Relaxed structures: Pb2NbTiO6

In Pb2NbTiO6, one Ti atom in 4 was replaced by V, Ta or Bi. All runs used one cell of 40 atoms, in which the atoms and the lattice relaxed.

V substituting for Ti in Pb2NbTiO6 (P4/mmm), 1 in 4, spin-polarized, relaxed in LDA (Quantum ESPRESSO):
{"group": "I4/mmm", "cell": {"a": 7.896, "c": 15.728}, "sites": [["Nb", "4d", 0, 0.5, 0.25], ["Nb", "4e", 0, 0, 0.2507], ["O", "4e", 0, 0, 0.124], ["O", "4e", 0, 0, 0.3771], ["O", "8g", 0, 0.5, 0.1237], ["O", "8i", 0, 0.2494, 0], ["O", "8j", 0, 0.2509, 0.5], ["O", "16n", 0, 0.2502, 0.2504], ["Pb", "16m", 0.2477, 0.2477, 0.3853], ["Ti", "2a", 0, 0, 0], ["Ti", "4c", 0, 0.5, 0], ["V", "2b", 0, 0, 0.5]]}

Ta substituting for Ti in Pb2NbTiO6 (P4/mmm), 1 in 4, relaxed in LDA (Quantum ESPRESSO):
{"group": "I4/mmm", "cell": {"a": 7.931, "c": 15.83}, "sites": [["Nb", "4d", 0, 0.5, 0.25], ["Nb", "4e", 0, 0, 0.2507], ["O", "4e", 0, 0, 0.1232], ["O", "4e", 0, 0, 0.376], ["O", "8g", 0, 0.5, 0.1234], ["O", "8i", 0, 0.2498, 0], ["O", "8j", 0, 0.2499, 0.5], ["O", "16n", 0, 0.2498, 0.2487], ["Pb", "16m", 0.242, 0.242, 0.1184], ["Ta", "2b", 0, 0, 0.5], ["Ti", "2a", 0, 0, 0], ["Ti", "4c", 0, 0.5, 0]]}

Bi substituting for Ti in Pb2NbTiO6 (P4/mmm), 1 in 4, relaxed in LDA (Quantum ESPRESSO):
{"group": "I4/mmm", "cell": {"a": 8.03, "c": 16.07}, "sites": [["Bi", "2b", 0, 0, 0.5], ["Nb", "4d", 0, 0.5, 0.25], ["Nb", "4e", 0, 0, 0.2445], ["O", "4e", 0, 0, 0.12], ["O", "4e", 0, 0, 0.3612], ["O", "8g", 0, 0.5, 0.1256], ["O", "8i", 0, 0.2471, 0], ["O", "8j", 0, 0.2728, 0.5], ["O", "16n", 0, 0.2507, 0.242], ["Pb", "16m", 0.2404, 0.2404, 0.1174], ["Ti", "2a", 0, 0, 0], ["Ti", "4c", 0, 0.5, 0]]}
